Relaxed structures: Pd2In3

Biaxial strain was applied to Pd2In3 in the (0001) plane. Positive strain is tensile. The atoms and the rest of the lattice relaxed, so that the only stress is the imposed one.

Pd2In3 (P-3m1), relaxed in optB86b-vdW (VASP) (doubtful: the k-mesh, or the interpolation on it, may be too coarse):
{"group": "P-3m1", "cell": {"a": 4.56, "c": 5.588}, "sites": [["In", "1a", 0, 0, 0], ["In", "2d", "1/3", "2/3", 0.6437], ["Pd", "2d", "1/3", "2/3", 0.1492]]}

Pd2In3 (P-3m1), relaxed in SCAN (VASP) (doubtful: the k-mesh, or the interpolation on it, may be too coarse):
{"group": "P-3m1", "cell": {"a": 4.525, "c": 5.542}, "sites": [["In", "1a", 0, 0, 0], ["In", "2d", "1/3", "2/3", 0.6444], ["Pd", "2d", "1/3", "2/3", 0.1512]]}

Pd2In3 (P-3m1), -0.8% biaxial strain in the (0001) plane, relaxed in r2SCAN (our DFT code) (doubtful: the k-mesh, or the interpolation on it, may be too coarse):
{"group": "P-3m1", "cell": {"a": 4.512, "c": 5.612}, "sites": [["In", "1a", 0, 0, 0], ["In", "2d", "1/3", "2/3", 0.6443], ["Pd", "2d", "1/3", "2/3", 0.1514]]}

Pd2In3 (P-3m1), -0.8% biaxial strain in the (0001) plane, relaxed in PBEsol (our DFT code) (doubtful: the k-mesh, or the interpolation on it, may be too coarse):
{"group": "P-3m1", "cell": {"a": 4.487, "c": 5.574}, "sites": [["In", "1a", 0, 0, 0], ["In", "2d", "1/3", "2/3", 0.6435], ["Pd", "2d", "1/3", "2/3", 0.1497]]}

Pd2In3 (P-3m1), -0.8% biaxial strain in the (0001) plane, relaxed in optB86b-vdW (VASP) (doubtful: the k-mesh, or the interpolation on it, may be too coarse):
{"group": "P-3m1", "cell": {"a": 4.524, "c": 5.626}, "sites": [["In", "1a", 0, 0, 0], ["In", "2d", "1/3", "2/3", 0.6434], ["Pd", "2d", "1/3", "2/3", 0.1505]]}

Pd2In3 (P-3m1), -0.8% biaxial strain in the (0001) plane, relaxed in TM (VASP) (doubtful: the k-mesh, or the interpolation on it, may be too coarse):
{"group": "P-3m1", "cell": {"a": 4.484, "c": 5.587}, "sites": [["In", "1a", 0, 0, 0], ["In", "2d", "1/3", "2/3", 0.6432], ["Pd", "2d", "1/3", "2/3", 0.1488]]}

Pd2In3 (P-3m1), -0.8% biaxial strain in the (0001) plane, relaxed in SCAN (VASP) (doubtful: the k-mesh, or the interpolation on it, may be too coarse):
{"group": "P-3m1", "cell": {"a": 4.489, "c": 5.581}, "sites": [["In", "1a", 0, 0, 0], ["In", "2d", "1/3", "2/3", 0.6429], ["Pd", "2d", "1/3", "2/3", 0.1523]]}

Pd2In3 (P-3m1), -0.8% biaxial strain in the (0001) plane, relaxed in HSE06 (our DFT code) (doubtful: the k-mesh, or the interpolation on it, may be too coarse):
{"group": "P-3m1", "cell": {"a": 4.55, "c": 5.522}, "sites": [["In", "1a", 0, 0, 0], ["In", "2d", "1/3", "2/3", 0.6453], ["Pd", "2d", "1/3", "2/3", 0.1492]]}

Pd2In3 (P-3m1), -0.8% biaxial strain in the (0001) plane, relaxed in HSE03 (our DFT code) (doubtful: the k-mesh, or the interpolation on it, may be too coarse):
{"group": "P-3m1", "cell": {"a": 4.558, "c": 5.528}, "sites": [["In", "1a", 0, 0, 0], ["In", "2d", "1/3", "2/3", 0.6456], ["Pd", "2d", "1/3", "2/3", 0.1495]]}

Pd2In3 (P-3m1), -1.6% biaxial strain in the (0001) plane, relaxed in r2SCAN (our DFT code) (doubtful: the k-mesh, or the interpolation on it, may be too coarse):
{"group": "P-3m1", "cell": {"a": 4.475, "c": 5.649}, "sites": [["In", "1a", 0, 0, 0], ["In", "2d", "1/3", "2/3", 0.644], ["Pd", "2d", "1/3", "2/3", 0.1528]]}

Pd2In3 (P-3m1), -1.6% biaxial strain in the (0001) plane, relaxed in PBEsol (our DFT code) (doubtful: the k-mesh, or the interpolation on it, may be too coarse):
{"group": "P-3m1", "cell": {"a": 4.451, "c": 5.611}, "sites": [["In", "1a", 0, 0, 0], ["In", "2d", "1/3", "2/3", 0.6432], ["Pd", "2d", "1/3", "2/3", 0.1511]]}

Pd2In3 (P-3m1), -1.6% biaxial strain in the (0001) plane, relaxed in optB86b-vdW (VASP) (doubtful: the k-mesh, or the interpolation on it, may be too coarse):
{"group": "P-3m1", "cell": {"a": 4.487, "c": 5.663}, "sites": [["In", "1a", 0, 0, 0], ["In", "2d", "1/3", "2/3", 0.6431], ["Pd", "2d", "1/3", "2/3", 0.152]]}

Pd2In3 (P-3m1), -1.6% biaxial strain in the (0001) plane, relaxed in TM (VASP) (doubtful: the k-mesh, or the interpolation on it, may be too coarse):
{"group": "P-3m1", "cell": {"a": 4.448, "c": 5.622}, "sites": [["In", "1a", 0, 0, 0], ["In", "2d", "1/3", "2/3", 0.6431], ["Pd", "2d", "1/3", "2/3", 0.1502]]}

Pd2In3 (P-3m1), -1.6% biaxial strain in the (0001) plane, relaxed in SCAN (VASP) (doubtful: the k-mesh, or the interpolation on it, may be too coarse):
{"group": "P-3m1", "cell": {"a": 4.453, "c": 5.62}, "sites": [["In", "1a", 0, 0, 0], ["In", "2d", "1/3", "2/3", 0.6428], ["Pd", "2d", "1/3", "2/3", 0.1539]]}

Pd2In3 (P-3m1), -1.6% biaxial strain in the (0001) plane, relaxed in HSE06 (our DFT code) (doubtful: the k-mesh, or the interpolation on it, may be too coarse):
{"group": "P-3m1", "cell": {"a": 4.513, "c": 5.575}, "sites": [["In", "1a", 0, 0, 0], ["In", "2d", "1/3", "2/3", 0.645], ["Pd", "2d", "1/3", "2/3", 0.1507]]}

Pd2In3 (P-3m1), -1.6% biaxial strain in the (0001) plane, relaxed in HSE03 (our DFT code) (doubtful: the k-mesh, or the interpolation on it, may be too coarse):
{"group": "P-3m1", "cell": {"a": 4.521, "c": 5.582}, "sites": [["In", "1a", 0, 0, 0], ["In", "2d", "1/3", "2/3", 0.6452], ["Pd", "2d", "1/3", "2/3", 0.1511]]}

Pd2In3 (P-3m1), -2.4% biaxial strain in the (0001) plane, relaxed in optB86b-vdW (VASP) (doubtful: the k-mesh, or the interpolation on it, may be too coarse):
{"group": "P-3m1", "cell": {"a": 4.451, "c": 5.702}, "sites": [["In", "1a", 0, 0, 0], ["In", "2d", "1/3", "2/3", 0.6428], ["Pd", "2d", "1/3", "2/3", 0.1536]]}

Pd2In3 (P-3m1), -2.4% biaxial strain in the (0001) plane, relaxed in TM (VASP) (doubtful: the k-mesh, or the interpolation on it, may be too coarse):
{"group": "P-3m1", "cell": {"a": 4.412, "c": 5.658}, "sites": [["In", "1a", 0, 0, 0], ["In", "2d", "1/3", "2/3", 0.6424], ["Pd", "2d", "1/3", "2/3", 0.1515]]}

Pd2In3 (P-3m1), -2.4% biaxial strain in the (0001) plane, relaxed in SCAN (VASP) (doubtful: the k-mesh, or the interpolation on it, may be too coarse):
{"group": "P-3m1", "cell": {"a": 4.416, "c": 5.655}, "sites": [["In", "1a", 0, 0, 0], ["In", "2d", "1/3", "2/3", 0.6429], ["Pd", "2d", "1/3", "2/3", 0.1553]]}

Pd2In3 (P-3m1), -2.4% biaxial strain in the (0001) plane, relaxed in HSE06 (our DFT code) (doubtful: the k-mesh, or the interpolation on it, may be too coarse):
{"group": "P-3m1", "cell": {"a": 4.476, "c": 5.639}, "sites": [["In", "1a", 0, 0, 0], ["In", "2d", "1/3", "2/3", 0.6445], ["Pd", "2d", "1/3", "2/3", 0.1524]]}

Pd2In3 (P-3m1), -2.4% biaxial strain in the (0001) plane, relaxed in HSE03 (our DFT code) (doubtful: the k-mesh, or the interpolation on it, may be too coarse):
{"group": "P-3m1", "cell": {"a": 4.484, "c": 5.644}, "sites": [["In", "1a", 0, 0, 0], ["In", "2d", "1/3", "2/3", 0.6447], ["Pd", "2d", "1/3", "2/3", 0.1527]]}

Pd2In3 (P-3m1), -2.4% biaxial strain in the (0001) plane, other dimensions held, relaxed in r2SCAN (our DFT code) (doubtful: the k-mesh, or the interpolation on it, may be too coarse):
{"group": "P-3m1", "cell": {"a": 4.439, "c": 5.574}, "sites": [["In", "1a", 0, 0, 0], ["In", "2d", "1/3", "2/3", 0.6435], ["Pd", "2d", "1/3", "2/3", 0.1526]]}

Pd2In3 (P-3m1), -2.4% biaxial strain in the (0001) plane, other dimensions held, relaxed in PBEsol (our DFT code) (doubtful: the k-mesh, or the interpolation on it, may be too coarse):
{"group": "P-3m1", "cell": {"a": 4.414, "c": 5.536}, "sites": [["In", "1a", 0, 0, 0], ["In", "2d", "1/3", "2/3", 0.6427], ["Pd", "2d", "1/3", "2/3", 0.1511]]}

Pd2In3 (P-3m1), -2.4% biaxial strain in the (0001) plane, other dimensions held, relaxed in optB86b-vdW (VASP) (doubtful: the k-mesh, or the interpolation on it, may be too coarse):
{"group": "P-3m1", "cell": {"a": 4.451, "c": 5.589}, "sites": [["In", "1a", 0, 0, 0], ["In", "2d", "1/3", "2/3", 0.6427], ["Pd", "2d", "1/3", "2/3", 0.1519]]}

Pd2In3 (P-3m1), -2.4% biaxial strain in the (0001) plane, other dimensions held, relaxed in TM (VASP) (doubtful: the k-mesh, or the interpolation on it, may be too coarse):
{"group": "P-3m1", "cell": {"a": 4.412, "c": 5.552}, "sites": [["In", "1a", 0, 0, 0], ["In", "2d", "1/3", "2/3", 0.6422], ["Pd", "2d", "1/3", "2/3", 0.1501]]}

Pd2In3 (P-3m1), -2.4% biaxial strain in the (0001) plane, other dimensions held, relaxed in SCAN (VASP) (doubtful: the k-mesh, or the interpolation on it, may be too coarse):
{"group": "P-3m1", "cell": {"a": 4.416, "c": 5.542}, "sites": [["In", "1a", 0, 0, 0], ["In", "2d", "1/3", "2/3", 0.6429], ["Pd", "2d", "1/3", "2/3", 0.1539]]}

Pd2In3 (P-3m1), -2.4% biaxial strain in the (0001) plane, other dimensions held, relaxed in HSE06 (our DFT code) (doubtful: the k-mesh, or the interpolation on it, may be too coarse):
{"group": "P-3m1", "cell": {"a": 4.476, "c": 5.491}, "sites": [["In", "1a", 0, 0, 0], ["In", "2d", "1/3", "2/3", 0.6444], ["Pd", "2d", "1/3", "2/3", 0.1503]]}

Pd2In3 (P-3m1), -2.4% biaxial strain in the (0001) plane, other dimensions held, relaxed in HSE03 (our DFT code) (doubtful: the k-mesh, or the interpolation on it, may be too coarse):
{"group": "P-3m1", "cell": {"a": 4.484, "c": 5.493}, "sites": [["In", "1a", 0, 0, 0], ["In", "2d", "1/3", "2/3", 0.6447], ["Pd", "2d", "1/3", "2/3", 0.1506]]}
